VNb2C2 (Immm)

This crystal was built from ZrNb2C2 (Immm) by replacing Zr by V.

Method
We optimised the atoms and lattice with plane-wave r2SCAN in our DFT code, keeping the symmetry. For comparison we relaxed it with the hybrid HSE06 (our DFT code), PBEsol (our DFT code) and the hybrid HSEsol+SOC (our DFT code).

Computing times, on virtual CPUs of a shared AMD EPYC server
Method | k-points | One run
r2SCAN (our DFT code) | 13×13×13 | 82 s on 1 CPU
PBEsol (our DFT code) | 13×13×13 | 64 s on 1 CPU
r2SCAN+SOC (our DFT code) | 13×13×13 | 84 s on 2 CPUs
MS1 (VASP) | 13×13×13 | not given
HSE06 (our DFT code) | 11×11×11 | 31 s on 8 CPUs
HSEsol+SOC (our DFT code) | 11×11×11 | 2.4 min on 16 CPUs
One run is the wall time to compute the 5-atom cell from scratch, at fixed geometry with those k-points, plus any analysis of its bands, orbitals and charges, which differs between methods.

The formation energy's elemental references include diamond-cubic C. HSE06 tends to make a metal's bands too wide and its moments too large, so a GGA is often nearer to measurement. HSEsol+SOC tends to make a metal's bands too wide and its moments too large, so a GGA is often nearer to measurement. HSEsol is HSE06's screened hybrid on PBEsol in place of PBE. The density of states is a broadened average over interpolated bands, and can be 20% or more from the value at the Fermi level itself.

Structure
The crystal is orthorhombic (Immm). Its primitive cell in extended XYZ format, in Å:
5
Lattice="-3.0342 0 0 0 4.4759 0 1.5171 -2.2379 -4.4645" pbc="T T T"
C 0 2.238 -3.033
C -1.517 0 -1.431
V 0 0 0
Nb -1.517 2.238 -1.546
Nb 0 0 -2.918

Stability
At 0 K, r2SCAN finds no imaginary vibration at the zone centre.

Properties
Property | r2SCAN | HSE06 | PBEsol | HSEsol+SOC
Formation energy (eV/atom) | −0.610 | −0.643 | −0.565 | n/a
Volume per atom (Å³) | 12.13 | 11.94 | 11.87 | 11.73
Bulk modulus (GPa) | n/a | n/a | 240 | n/a
Density of states at E_F (states/eV per atom) | 0.44 | 0.31 | 0.47 | 0.31
Shear modulus (GPa) | n/a | n/a | 134 | n/a
Debye temperature from elasticity (K) | n/a | n/a | 623 | n/a
Highest phonon at Γ (cm⁻¹) | 686 | 710 | 697 | n/a

It has no band gap in r2SCAN, and the states at the Fermi level are mainly Nb d and V d. It has none in HSE06 or HSEsol+SOC either.